Ru7Mo3 (P-6m2)

This crystal was built from Ru7Co3 (P-6m2; itself made from Ru by substitution) by replacing Co by Mo.

How was it computed?
PBEsol: plane-wave DFT (VASP), gave the structure
PET-OMat-S: machine-learned potential, relaxed for itself

Computing times, on virtual CPUs of a shared Intel Xeon server
Method | k-points | One run
PBEsol (VASP) | 13×13×2 | not given
r2SCAN (Quantum ESPRESSO) | 13×13×2 | 7.8 min on 12 CPUs
PET-OMat-S | n/a | under 1 s on 1 CPU
One run is the wall time to compute the 10-atom cell from scratch, at fixed geometry with those k-points, plus any analysis of its bands, orbitals and charges, which differs between methods.

The density of states is a broadened average over interpolated bands, and can be 20% or more from the value at the Fermi level itself.

What does the calculation predict?
Property | Method and value
Formation energy (eV/atom) | PBEsol gives 0.046, PET-OMat-S gives 0.045
Volume per atom (Å³) | PBEsol gives 13.92, PET-OMat-S gives 14.36
Bulk modulus (GPa) | PET-OMat-S gives 270
Density of states at E_F (states/eV per atom) | PBEsol gives 0.94

It has no band gap in PBEsol, and the states at the Fermi level are mainly Ru d and Mo d.

What is known of its stability?
At 0 K, PET-OMat-S finds no imaginary vibration at the zone centre. In PBEsol it is unstable against its elements.

Where are the atoms?
The crystal is hexagonal (P-6m2). Its primitive cell in JSON:
{"lattice_angstrom": [[2.7225, 0.0, 0.0], [-1.3612, 2.3578, 0.0], [0.0, 0.0, 21.6889]], "species": ["Mo", "Mo", "Mo", "Ru", "Ru", "Ru", "Ru", "Ru", "Ru", "Ru"], "fractional": [[0.6667, 0.3333, 0.0], [0.3333, 0.6667, 0.3003], [0.3333, 0.6667, 0.6997], [0.3333, 0.6667, 0.8989], [0.3333, 0.6667, 0.1011], [0.6667, 0.3333, 0.1998], [0.6667, 0.3333, 0.4029], [0.3333, 0.6667, 0.5], [0.6667, 0.3333, 0.5971], [0.6667, 0.3333, 0.8002]]}